Relaxed structures: AuTl2

Films of AuTl2 with (101) faces were cut to different thicknesses. Each has the bulk's composition, and bare surfaces. The in-plane lattice was held at the bulk's, and all atoms relaxed.

AuTl2 (I4/mcm), relaxed in PBE (Quantum ESPRESSO):
{"group": "I4/mcm", "cell": {"a": 7.453, "c": 5.723}, "sites": [["Au", "4a", 0, 0, 0.25], ["Tl", "8h", 0.1551, 0.3449, 0]]}

The (101) surface of AuTl2 (I4/mcm), 4.5 Å film, relaxed in PBE (Quantum ESPRESSO):
6
Lattice="5.9967 -0.0035 0 -1.3614 5.8401 0 0 0 16.136" pbc="T T F"
Tl 3.802 3.757 6.048
Tl 1.013 5.33 7.053
Au 5.725 0.261 7.862
Au 3.551 1.89 8.274
Tl 0.905 2.664 9.083
Tl 4.113 4.234 10.088

The (101) surface of AuTl2 (I4/mcm), 6.8 Å film, relaxed in PBE (Quantum ESPRESSO):
9
Lattice="5.9967 -0.0035 0 -1.3614 5.8401 0 0 0 18.4095" pbc="T T F"
Tl 3.686 3.18 6.505
Tl 1.257 5.696 7.144
Au 4.317 5.769 7.721
Tl 0.706 2.662 8.089
Au 4.008 1.676 9.205
Tl 4.354 4.524 10.32
Au 1.927 2.908 10.688
Tl 1.188 5.751 11.266
Tl 5.545 1.703 11.904

The (101) surface of AuTl2 (I4/mcm), 9.1 Å film, relaxed in PBE (Quantum ESPRESSO):
12
Lattice="5.9967 -0.0035 0 -1.3614 5.8401 0 0 0 20.683" pbc="T T F"
Tl 4.409 3.307 6.436
Tl 1.294 5.566 7.101
Au 5.737 0.393 7.383
Tl 1.085 2.684 8.743
Au 3.917 1.776 9.076
Tl 4.132 4.681 9.874
Tl 1.066 5.468 10.809
Au 2.642 2.532 11.607
Tl 5.474 1.625 11.94
Au 0.822 3.916 13.3
Tl 3.903 4.583 13.582
Tl 2.15 1.002 14.247

The (101) surface of AuTl2 (I4/mcm), 11.4 Å film, relaxed in PBE (Quantum ESPRESSO):
15
Lattice="5.9967 -0.0035 0 -1.3614 5.8401 0 0 0 22.9565" pbc="T T F"
Tl 4.429 3.133 6.432
Tl 1.231 5.515 7.017
Au 5.673 0.341 7.334
Tl 1.092 2.65 8.612
Au 3.786 1.522 9.136
Tl 4.07 4.531 9.755
Tl 0.979 5.229 11.102
Au 2.35 2.378 11.478
Tl 5.437 1.689 11.855
Tl 4.057 4.542 13.202
Au 1.191 3.583 13.821
Tl 2.899 1.215 14.345
Au -0.387 5.153 15.622
Tl -0.338 2.002 15.94
Tl 2.613 4.575 16.524
